Relaxed structures: Rh2AgZn3

Films of Rh2AgZn3 with (010) faces were cut to different thicknesses. Each has the bulk's composition, and bare surfaces. Indices refer to the conventional cell of the ordered crystal (Cmmm). On the cubic axes of the simpler crystal in which Rh and Ag aren't told apart, (010) is of the type {110}. The in-plane lattice was held at the bulk's, and all atoms relaxed.

The (010) surface of Rh2AgZn3 (Cmmm), 6.3 Å film, relaxed in r2SCAN:
6
Lattice="3.0959 0 0 0 4.2274 0 0 0 17.4579" pbc="T T F"
Zn 1.548 2.114 6.406
Rh 0 0 6.736
Zn 1.548 0 8.729
Ag 0 2.114 8.729
Rh 0 0 10.722
Zn 1.548 2.114 11.052

The (010) surface of Rh2AgZn3 (Cmmm), 6.3 Å film, relaxed in PBEsol:
6
Lattice="3.0831 0 0 0 4.2048 0 0 0 17.4579" pbc="T T F"
Zn 1.542 2.102 6.42
Rh 0 0 6.744
Zn 1.542 0 8.729
Ag 0 2.102 8.729
Rh 0 0 10.714
Zn 1.542 2.102 11.038

The (010) surface of Rh2AgZn3 (Cmmm), 12.7 Å film, relaxed in r2SCAN:
12
Lattice="3.0959 0 0 0 4.2274 0 0 0 23.7874" pbc="T T F"
Zn 1.548 2.114 6.37
Rh 0 0 6.724
Zn 1.548 0 8.712
Ag 0 2.114 8.694
Rh 0 0 10.758
Zn 1.548 2.114 10.955
Zn 1.548 0 12.833
Rh 0 2.114 13.029
Ag 0 0 15.094
Zn 1.548 2.114 15.075
Rh 0 2.114 17.063
Zn 1.548 0 17.418

The (010) surface of Rh2AgZn3 (Cmmm), 12.7 Å film, relaxed in PBEsol:
12
Lattice="3.0831 0 0 0 4.2048 0 0 0 23.7874" pbc="T T F"
Zn 1.542 2.102 6.396
Rh 0 0 6.755
Zn 1.542 0 8.74
Ag 0 2.102 8.705
Rh 0 0 10.779
Zn 1.542 2.102 10.94
Zn 1.542 0 12.847
Rh 0 2.102 13.008
Zn 1.542 2.102 15.047
Ag 0 0 15.082
Rh 0 2.102 17.033
Zn 1.542 0 17.391

The (010) surface of Rh2AgZn3 (Cmmm), 19.0 Å film, relaxed in r2SCAN:
18
Lattice="3.0959 0 0 0 4.2274 0 0 0 30.1169" pbc="T T F"
Zn 1.548 2.114 6.359
Rh 0 0 6.706
Zn 1.548 0 8.692
Ag 0 2.114 8.683
Rh 0 0 10.739
Zn 1.548 2.114 10.94
Zn 1.548 0 12.805
Rh 0 2.114 13.019
Ag 0 0 15.058
Zn 1.548 2.114 15.058
Rh 0 2.114 17.098
Zn 1.548 0 17.312
Zn 1.548 2.114 19.176
Rh 0 0 19.378
Zn 1.548 0 21.425
Ag 0 2.114 21.434
Rh 0 0 23.41
Zn 1.548 2.114 23.757

The (010) surface of Rh2AgZn3 (Cmmm), 19.0 Å film, relaxed in PBEsol:
18
Lattice="3.0831 0 0 0 4.2048 0 0 0 30.1169" pbc="T T F"
Zn 1.542 2.102 6.405
Rh 0 0 6.755
Zn 1.542 0 8.737
Ag 0 2.102 8.715
Rh 0 0 10.776
Zn 1.542 2.102 10.949
Zn 1.542 0 12.834
Rh 0 2.102 13.023
Ag 0 0 15.058
Zn 1.542 2.102 15.058
Rh 0 2.102 17.094
Zn 1.542 0 17.283
Zn 1.542 2.102 19.168
Rh 0 0 19.341
Zn 1.542 0 21.38
Ag 0 2.102 21.402
Rh 0 0 23.362
Zn 1.542 2.102 23.711
